Relaxed structures: MgGeO3

Films of MgGeO3 with (100) faces were cut to different thicknesses. Each has the bulk's composition, and bare surfaces. Indices refer to the conventional cell of the ordered crystal (C2/m). The in-plane lattice was held at the bulk's, and all atoms relaxed.

MgGeO3 (C2/m), relaxed in PBEsol (GPAW):
{"group": "C2/m", "cell": {"a": 11.088, "b": 2.949, "c": 6.463, "beta": 105.22}, "sites": [["Ge", "4i", 0.156, 0.5, 0.3249], ["Mg", "4i", 0.1212, 0, 0.8262], ["O", "4i", 0.007, 0.5, 0.779], ["O", "4i", 0.1632, 0, 0.5289], ["O", "4i", 0.2016, 0, 0.1539]]}

The (100) surface of MgGeO3 (C2/m), 5.3 Å film, relaxed in PBEsol (GPAW):
10
Lattice="2.9492 0 0 0 6.4624 0 0 0 17.2921" pbc="T T F"
O 1.475 2.152 6.636
O 1.475 4.621 6.636
Ge 0 3.387 7.012
Mg 1.475 0.155 7.343
O 0 0.155 8.51
O 0 3.387 8.782
Mg 1.475 3.387 9.949
Ge 0 0.155 10.28
O 1.475 1.39 10.656
O 1.475 5.383 10.656

The (100) surface of MgGeO3 (C2/m), 10.7 Å film, relaxed in PBEsol (GPAW):
20
Lattice="2.9492 0 0 0 6.4624 0 0 0 22.6192" pbc="T T F"
O 1.475 2.167 6.632
O 1.475 4.648 6.554
Ge 0 3.424 6.969
Mg 1.475 0.163 7.325
O 0 0.085 8.517
O 0 3.497 8.727
Mg 1.475 3.52 9.916
Ge 0 0.202 10.282
O 1.475 1.493 10.393
O 1.475 5.423 10.727
O 0 3.121 11.892
O 0 0.588 12.227
Ge 1.475 1.88 12.337
Mg 0 5.024 12.703
O 1.475 5.048 13.893
O 1.475 1.997 14.102
Mg 0 1.918 15.294
Ge 1.475 5.12 15.651
O 0 6.377 15.987
O 0 3.896 16.066

The (100) surface of MgGeO3 (C2/m), 16.0 Å film, relaxed in PBEsol (GPAW):
30
Lattice="2.9492 0 0 0 6.4624 0 0 0 27.9463" pbc="T T F"
O 1.475 4.656 6.535
O 1.475 2.174 6.619
Ge 0 3.433 6.952
Mg 1.475 0.17 7.31
O 0 0.087 8.503
O 0 3.508 8.709
Mg 1.475 3.535 9.901
Ge 0 0.213 10.267
O 1.475 1.501 10.369
O 1.475 5.436 10.722
O 0 3.148 11.832
O 0 0.606 12.214
Ge 1.475 1.908 12.304
Mg 0 5.035 12.677
O 1.475 5.004 13.894
O 1.475 2.079 14.053
Mg 0 2.048 15.27
Ge 1.475 5.176 15.642
O 0 0.016 15.732
O 0 3.935 16.114
O 1.475 1.648 17.224
O 1.475 5.583 17.577
Ge 0 0.409 17.68
Mg 1.475 3.549 18.045
O 0 3.575 19.237
O 0 0.534 19.444
Mg 1.475 0.451 20.637
Ge 0 3.651 20.994
O 1.475 4.909 21.328
O 1.475 2.427 21.412

The (100) surface of MgGeO3 (C2/m), 21.3 Å film, relaxed in PBEsol (GPAW):
40
Lattice="2.9492 0 0 0 6.4624 0 0 0 33.2734" pbc="T T F"
O 1.475 4.66 6.524
O 1.475 2.177 6.606
Ge 0 3.436 6.941
Mg 1.475 0.173 7.298
O 0 0.089 8.491
O 0 3.512 8.698
Mg 1.475 3.538 9.89
Ge 0 0.216 10.255
O 1.475 1.504 10.356
O 1.475 5.439 10.712
O 0 3.153 11.816
O 0 0.61 12.202
Ge 1.475 1.913 12.29
Mg 0 5.038 12.662
O 1.475 5.002 13.881
O 1.475 2.09 14.037
Mg 0 2.064 15.256
Ge 1.475 5.187 15.628
O 0 0.023 15.709
O 0 3.949 16.111
O 1.475 1.675 17.163
Ge 0 0.437 17.645
O 1.475 5.601 17.564
Mg 1.475 3.56 18.017
O 0 3.534 19.237
O 0 0.621 19.392
Mg 1.475 0.585 20.611
Ge 0 3.711 20.983
O 1.475 5.014 21.072
O 1.475 2.471 21.458
O 0 0.185 22.562
O 0 4.12 22.917
Ge 1.475 5.408 23.019
Mg 0 2.086 23.384
O 1.475 2.112 24.576
O 1.475 5.535 24.782
Mg 0 5.45 25.976
Ge 1.475 2.188 26.333
O 0 0.964 26.75
O 0 3.446 26.667
